Relaxed structures: IrCo2Ag

Films of IrCo2Ag with (110) faces were cut to different thicknesses. Each has the bulk's composition, and bare surfaces. Indices refer to the conventional cell of the ordered crystal (Pmmm). The in-plane lattice was held at the bulk's, and all atoms relaxed.

IrCo2Ag (Pmmm), spin-polarized, relaxed in PBEsol (Quantum ESPRESSO):
{"group": "Pmmm", "cell": {"a": 2.646, "b": 3.624, "c": 5.459}, "sites": [["Ag", "1f", 0.5, 0.5, 0], ["Co", "2q", 0, 0, 0.2791], ["Ir", "1h", 0.5, 0.5, 0.5]]}

The (110) surface of IrCo2Ag (Pmmm), 4.3 Å film, spin-polarized, relaxed in PBEsol (Quantum ESPRESSO):
8
Lattice="5.4589 0 0 0 4.4875 0 0 0 15.1329" pbc="T T F"
Ag 0 0.615 6.333
Ir 2.729 0.655 6.55
Co 1.506 2.825 6.591
Co 3.953 2.825 6.591
Co 1.506 1.425 8.542
Co 3.953 1.425 8.542
Ir 2.729 3.595 8.583
Ag 0 3.635 8.8

The (110) surface of IrCo2Ag (Pmmm), 6.4 Å film, spin-polarized, relaxed in PBEsol (Quantum ESPRESSO):
12
Lattice="5.4589 0 0 0 4.4875 0 0 0 17.2658" pbc="T T F"
Ag 0 0.625 6.309
Ir 2.729 0.614 6.568
Co 1.539 2.795 6.565
Co 3.92 2.795 6.565
Co 1.476 1.338 8.633
Co 3.983 1.338 8.633
Ag 0 3.581 8.633
Ir 2.729 3.581 8.633
Ir 2.729 2.062 10.698
Co 1.539 4.367 10.701
Co 3.92 4.367 10.701
Ag 0 2.051 10.957

The (110) surface of IrCo2Ag (Pmmm), 8.5 Å film, spin-polarized, relaxed in PBEsol (Quantum ESPRESSO):
16
Lattice="5.4589 0 0 0 4.4875 0 0 0 19.3987" pbc="T T F"
Ag 0 0.643 6.275
Ir 2.729 0.606 6.552
Co 1.545 2.81 6.584
Co 3.914 2.81 6.584
Co 1.478 1.404 8.545
Co 3.981 1.404 8.545
Ag 0 3.668 8.635
Ir 2.729 3.639 8.697
Ir 2.729 1.949 10.702
Ag 0 1.919 10.764
Co 1.478 4.184 10.853
Co 3.981 4.184 10.853
Ir 2.729 0.494 12.847
Co 1.545 2.778 12.814
Co 3.914 2.778 12.814
Ag 0 0.458 13.124
